Computed properties of ZrS2I2 (C2/m)

The starting structure is a calculated one, made by putting other elements into a structure from the Materials Project or the Crystallography Open Database and relaxing it with the learned potential PET-OMat.

VASP relaxed the cell in HSE06+D3, with PBE PAW potentials (S, Zr_sv, I_GW), a 450 eV cutoff, Gaussian smearing of 0.02 eV, 25% exact exchange screened at 0.2 1/Å, Pulay mixing, and energies, forces and stresses corrected to twice the k-points along each axis by r2SCAN's change. That geometry also served for the hybrid HISS+SOC (our DFT code). A copy was also relaxed with r2SCAN+D3(BJ) (our DFT code).

Computing times, on virtual CPUs of a shared AMD EPYC server
Method | k-points | One run
HSE06+D3 (VASP) | 2×2×2 | not given
r2SCAN+D3(BJ) (our DFT code) | 4×4×4 | 58 s on 1 CPU
TASK (VASP) | 4×4×4 | not given
r2SCAN+D3(BJ)-ATM (our DFT code) | 4×4×4 | 36 s on 1 CPU
HISS+SOC (our DFT code) | 2×2×2 | 2.7 min on 2 CPUs
One run is the wall time to compute the 10-atom cell from scratch, at fixed geometry with those k-points, plus any analysis of its bands, orbitals and charges, which differs between methods. Semilocal runs correct the energies, forces and stresses of HSE06+D3 (VASP) and HISS+SOC (our DFT code) for a coarse k-mesh, and a single run's time leaves them out.

The formation energy's elemental references include the I2 molecule and the S8 molecule. HSE06+D3 (VASP): In tests on layered crystals, this functional mostly had a layer's own lattice within 1%, but put the layers 2 to 3% too far apart. HISS is a doubly range-separated hybrid on PBE, with exact exchange only at middle range. The HSE06+D3 k-mesh is coarse, which can put its gap about 0.05 eV off.

data_ZrS2I2
_symmetry_space_group_name_H-M 'C2/m'
_symmetry_Int_Tables_number 12
_cell_length_a 7.283
_cell_length_b 12.362
_cell_length_c 7.623
_cell_angle_alpha 90
_cell_angle_beta 109.52
_cell_angle_gamma 90
loop_
_atom_site_label
_atom_site_fract_x
_atom_site_fract_y
_atom_site_fract_z
S1 0.1178 0 0.2755
S2 0.284 0 0.1069
Zr1 0 0.1361 0
I1 0.2608 0.2987 0.2391

At 0 K, rVV10 in our DFT code finds no imaginary vibration at the zone centre.

Property | HSE06+D3 | r2SCAN+D3(BJ) | HISS+SOC
Band gap (eV) | 2.26 | 1.59 | 2.42
Formation energy (eV/atom) | n/a | −1.308 | n/a
Volume per atom (Å³) | 32.35 | 31.61 | n/a
Harmonic-mean electron mass (m_e) | n/a | 1.572 | n/a
Harmonic-mean hole mass (m_e) | n/a | 1.86 | 0.87